Relaxed structures: In6P5Sb

In In6P5Sb, one P atom in 15 (site 4 of 5) was replaced by Si or Sn. All runs used one cell of 36 atoms, in which the atoms and the lattice relaxed.

Si substituting for P (site 4 of 5) in In6P5Sb (P1), 1 in 15, relaxed in PBEsol:
36
Lattice="1.9605 -4.2088 -8.2657 9.2807 -6.3119 -0.0081 -9.2688 -6.2943 0.0007" pbc="T T T"
P 3.537 -14.717 -7.962
P 3.551 -6.315 -7.987
P 3.541 -10.509 -7.928
In -1.73 -10.506 -6.96
In 7.552 -8.411 -6.945
In -1.693 -6.314 -6.91
Sb 0.043 -12.598 -6.551
Sb 9.32 -10.498 -6.545
Sb 0.051 -8.435 -6.53
In 4.344 -10.506 -5.476
In -4.926 -8.407 -5.498
In 4.313 -6.315 -5.506
P -3.487 -10.508 -5.135
P 5.788 -8.406 -5.127
P -3.496 -6.302 -5.111
In 1.035 -12.605 -3.976
In 1.03 -4.209 -3.952
In 1.041 -8.41 -3.948
P -6.824 -8.387 -3.77
Si 2.455 -6.303 -3.755
P 2.459 -10.518 -3.733
In -2.42 -10.512 -2.763
In 6.847 -8.407 -2.754
In -2.392 -6.302 -2.757
P -0.966 -12.606 -2.41
P -0.98 -8.422 -2.403
P -0.987 -4.181 -2.403
In 3.485 -10.5 -1.409
In -5.798 -8.409 -1.448
In 3.457 -6.315 -1.42
P 4.895 -8.405 -1.073
P -4.39 -6.303 -1.123
P 4.883 -4.207 -1.101
In 0.17 -8.396 -0.119
In -9.111 -6.307 -0.111
In 0.163 -4.204 -0.118

Sn substituting for P (site 4 of 5) in In6P5Sb (P1), 1 in 15, relaxed in PBEsol:
36
Lattice="1.9909 -4.253 -8.3091 9.2817 -6.3656 -0.0484 -9.2782 -6.3603 0.0323" pbc="T T T"
P 3.605 -6.378 -8.106
P 3.557 -14.861 -8.027
P 3.522 -10.615 -7.94
In -1.659 -10.601 -7.006
In 7.635 -8.498 -7
In -1.658 -6.384 -6.898
Sb 0.055 -12.72 -6.576
Sb 9.351 -10.62 -6.641
Sb 0.074 -8.506 -6.574
In 4.46 -6.376 -5.673
In 4.356 -10.6 -5.501
In -4.901 -8.501 -5.527
P -3.434 -10.596 -5.184
P 5.842 -8.51 -5.196
P -3.495 -6.367 -5.128
In 1.044 -12.724 -4.002
In 0.953 -8.636 -3.953
In 0.943 -4.092 -3.967
P -6.798 -8.441 -3.79
Sn 2.451 -6.359 -3.833
P 2.477 -10.648 -3.744
In -2.44 -10.642 -2.774
In 6.825 -8.458 -2.783
In -2.399 -6.362 -2.771
P -0.964 -12.732 -2.427
P -1.032 -8.525 -2.386
P -1.032 -4.2 -2.388
In -5.773 -8.492 -1.469
In 3.493 -10.602 -1.412
In 3.472 -6.372 -1.288
P 4.89 -8.488 -1.073
P -4.389 -6.366 -1.123
P 4.89 -4.248 -1.117
In 0.147 -8.49 -0.107
In -9.105 -6.375 -0.083
In 0.164 -4.228 -0.115
